Ba2Zr2S5 (P4/mmm)

Ba2Zr2S5 was derived from Ba2Zr2O5 (P4/mmm) by replacing O by S.

r2SCAN: meta-GGA DFT (VASP), gave the structure
HSE06: hybrid DFT (VASP), at the r2SCAN geometry
PBEsol: plane-wave DFT (VASP), relaxed for itself
SevenNet-0: machine-learned potential, relaxed for itself

Computing times, on virtual CPUs of a shared Intel Xeon server
Method | k-points | One run
r2SCAN (VASP) | 6×6×3 | 4.7 min on 1 CPU
PBEsol (VASP) | 6×6×3 | 2.4 min on 1 CPU
TASK (VASP) | 6×6×3 | 5.8 min on 1 CPU
SCAN (VASP) | 6×6×3 | 3.7 min on 4 CPUs
HSE06 (VASP) | 6×6×4 | 11 min on 16 CPUs
HSE12s (VASP) | 4×4×2 | 7.8 min on 16 CPUs
SevenNet-0 | n/a | under 1 s on 1 CPU
One run is the wall time to compute the 9-atom cell from scratch, at fixed geometry with those k-points, plus any analysis of its bands, orbitals and charges, which differs between methods. HSE06 (VASP) takes its exact exchange from every second k-point along each axis.

The formation energy's elemental references include the S8 molecule. HSE06 tends to make a metal's bands too wide and its moments too large, so a GGA is often nearer to measurement. The density of states is a broadened average over interpolated bands, and can be 20% or more from the value at the Fermi level itself.

data_Ba2Zr2S5
_symmetry_space_group_name_H-M 'P4/mmm'
_symmetry_Int_Tables_number 123
_cell_length_a 5.033
_cell_length_b 5.033
_cell_length_c 9.194
_cell_angle_alpha 90
_cell_angle_beta 90
_cell_angle_gamma 90
loop_
_atom_site_label
_atom_site_fract_x
_atom_site_fract_y
_atom_site_fract_z
S1 0.5 0.5 0
S2 0 0.5 0.2798
Zr1 0.5 0.5 0.2651
Ba1 0 0 0
Ba2 0 0 0.5

At 0 K, local-orbital LDA in the program SIESTA finds no imaginary vibration at the zone centre.

Property | Method and value
Formation energy (eV/atom) | r2SCAN gives −2.023, PBEsol gives −1.809, SevenNet-0 gives −1.744
Volume per atom (Å³) | r2SCAN gives 25.87, PBEsol gives 24.81, SevenNet-0 gives 26.37
Bulk modulus (GPa) | r2SCAN gives 63, PBEsol gives 64, SevenNet-0 gives 58
Density of states at E_F (states/eV per atom) | r2SCAN gives 0.42, HSE06 gives 0.28, PBEsol gives 0.41
Shear modulus (GPa) | r2SCAN gives 32, PBEsol gives 32, SevenNet-0 gives 21
Debye temperature from elasticity (K) | r2SCAN gives 303, PBEsol gives 299, SevenNet-0 gives 247
Highest phonon at Γ (cm⁻¹) | SevenNet-0 gives 375

It has no band gap in r2SCAN, and the states at the Fermi level are mainly Zr d. It has none in HSE06 either.